Ir2PtRuSi4 (Pm)

Ir2PtRuSi4 was derived from Ir2PtNiSi4 (Pm; itself made from NiSi by substitution) by replacing Ni by Co, then replacing Co by Ru.

VASP relaxed the cell in PBEsol, with PBE PAW potentials (Si, Ru_pv, Ir, Pt), a 450 eV cutoff, Gaussian smearing of 0.1 eV. A copy was also relaxed with the machine-learned potential SevenNet-l3i5.

Computing times, on virtual CPUs of a shared server
Method | k-points | One run
PBEsol (VASP) | 7×11×6 | 4.8 min on 1 CPU
r2SCAN (VASP) | 7×11×6 | 4.6 min on 6 CPUs
SevenNet-l3i5 | n/a | under 1 s on 1 CPU
One run is the wall time to compute the 8-atom cell from scratch, at fixed geometry with those k-points, plus any analysis of its bands, orbitals and charges, which differs between methods.

The density of states is a broadened average over interpolated bands, and can be 20% or more from the value at the Fermi level itself.

data_Ir2PtRuSi4
_symmetry_space_group_name_H-M 'Pm'
_symmetry_Int_Tables_number 6
_cell_length_a 5.568
_cell_length_b 3.173
_cell_length_c 6.332
_cell_angle_alpha 90
_cell_angle_beta 90.14
_cell_angle_gamma 90
loop_
_atom_site_label
_atom_site_fract_x
_atom_site_fract_y
_atom_site_fract_z
Si1 0.1849 0.5 0.5663
Si2 0.8167 0 0.4464
Si3 0.6849 0.5 0.935
Si4 0.3215 0 0.0542
Ru1 0.9958 0 0.7996
Ir1 0.4957 0 0.7004
Ir2 0.5003 0.5 0.2937
Pt1 0.0003 0.5 0.2044

Property | PBEsol | SevenNet-l3i5
Formation energy (eV/atom) | −0.736 | −0.674
Volume per atom (Å³) | 13.99 | 14.36
Bulk modulus (GPa) | n/a | 197
Density of states at E_F (states/eV per atom) | 0.26 | n/a

It has no band gap in PBEsol, and the states at the Fermi level are mainly Ir d.

At 0 K, SevenNet-l3i5 finds no imaginary vibration in a supercell of 16 atoms.